Computed properties of LiAgCu (Imm2)

This crystal was modelled from AuAgCu (Imm2) by replacing Au by Li.

Structure relaxed by r2SCAN in a DFT program. Relaxed separately: the hybrid HSE06.

Computing times, on virtual CPUs of a shared AMD EPYC server
Method | k-points | One run
r2SCAN | 14×14×14 | 2.2 min on 1 CPU
HSE06 | 11×11×11 | 46 s on 6 CPUs
One run is the wall time to compute the 3-atom cell from scratch, at fixed geometry with those k-points, plus any analysis of its bands, orbitals and charges, which differs between methods.

The plasma energy is the unscreened one, from the bands' slopes on the Fermi surface, which was sampled on a fine grid of its own, and not on the k-mesh. It is not the plasmon's energy, which is shifted by transitions between bands. Among metals that have been measured, Drude fits to optical data mostly come within 10% of such values for simple and noble metals. They are up to about 40% lower for transition metals and their compounds, and lower still for strongly correlated ones. The mean over directions is a root mean square. The resistivity is only the part that phonons cause in a perfect, ordered crystal, by the Boltzmann equation with harmonic phonons and no thermal expansion. In tests, half of 74 compounds measured 1.1 to 2 times r2SCAN's value, or 1.2 to 2.1 times PBEsol's, in part from their defects. A quarter measured more, carbides often several times as much, and a few about a third less than was computed. The mean over directions is the inverse of the mean conductivity, and is near a polycrystal's value. HSE06 tends to make a metal's bands too wide and its moments too large, so a GGA is often nearer to measurement.

The crystal is orthorhombic (Imm2). Its primitive cell in POSCAR format:
LiAgCu
1.0
-2.7212 0 0
0 3.8849 0
1.3606 -1.9424 -4.0186
Cu Ag Li
1 1 1
Direct
0.0036 0.0036 0.0073
0.6671 0.6671 0.3342
0.339 0.339 0.6779

At 0 K, r2SCAN finds no imaginary vibration in a supercell of 375 atoms.

Formation energy (eV/atom): r2SCAN gives −0.018, HSE06 gives −0.063
Volume per atom (Å³): r2SCAN gives 14.16, HSE06 gives 14.73
Resistivity from phonons at 300 K (mean over directions), in μΩ cm: r2SCAN gives 5.02
Drude plasma energy (mean over directions), in eV: r2SCAN gives 7.34

It has no band gap in r2SCAN. It has none in HSE06 either.